Relaxed structures: SnGeSiN4

Biaxial strain was applied to SnGeSiN4 in the (001) plane. Positive strain is tensile. Indices refer to the conventional cell of the ordered crystal (P21/m). The atoms and the rest of the lattice relaxed, so that the only stress is the imposed one.

SnGeSiN4 (P21/m), -1% biaxial strain in the (001) plane, relaxed in LDA (VASP):
{"group": "P2_1/m", "cell": {"a": 8.008, "b": 3.07, "c": 8.239, "beta": 119.05}, "sites": [["Ge", "2e", 0.1846, 0.75, 0.4111], ["N", "2e", 0.0425, 0.25, 0.3406], ["N", "2e", 0.3209, 0.25, 0.0109], ["N", "2e", 0.3419, 0.75, 0.306], ["N", "2e", 0.3461, 0.75, 0.6607], ["Si", "2e", 0.4097, 0.25, 0.2474], ["Sn", "2e", 0.2424, 0.75, 0.8387]]}

SnGeSiN4 (P21/m), -2% biaxial strain in the (001) plane, relaxed in LDA (VASP):
{"group": "P2_1/m", "cell": {"a": 7.927, "b": 3.039, "c": 8.274, "beta": 118.61}, "sites": [["Ge", "2e", 0.2314, 0.25, 0.4157], ["N", "2e", 0.0326, 0.75, 0.6929], ["N", "2e", 0.3038, 0.75, 0.3444], ["N", "2e", 0.307, 0.25, 0.9872], ["N", "2e", 0.3154, 0.25, 0.6625], ["Si", "2e", 0.1602, 0.25, 0.7527], ["Sn", "2e", 0.4026, 0.75, 0.1597]]}

SnGeSiN4 (P21/m), -3% biaxial strain in the (001) plane, relaxed in LDA (VASP):
{"group": "P2_1/m", "cell": {"a": 7.846, "b": 3.008, "c": 8.306, "beta": 118.13}, "sites": [["Ge", "2e", 0.2362, 0.25, 0.4203], ["N", "2e", 0.0292, 0.75, 0.6918], ["N", "2e", 0.3038, 0.25, 0.9855], ["N", "2e", 0.3093, 0.75, 0.348], ["N", "2e", 0.3163, 0.25, 0.6644], ["Si", "2e", 0.1581, 0.25, 0.7529], ["Sn", "2e", 0.4014, 0.75, 0.1584]]}

SnGeSiN4 (P21/m), -3% biaxial strain in the (001) plane, other dimensions held, relaxed in LDA (VASP):
{"group": "P2_1/m", "cell": {"a": 7.846, "b": 3.008, "c": 8.143, "beta": 118.76}, "sites": [["Ge", "2e", 0.1793, 0.75, 0.4137], ["N", "2e", 0.0359, 0.25, 0.342], ["N", "2e", 0.3229, 0.25, 0.0163], ["N", "2e", 0.3393, 0.75, 0.3097], ["N", "2e", 0.3461, 0.75, 0.6605], ["Si", "2e", 0.4086, 0.25, 0.2519], ["Sn", "2e", 0.2478, 0.75, 0.8431]]}
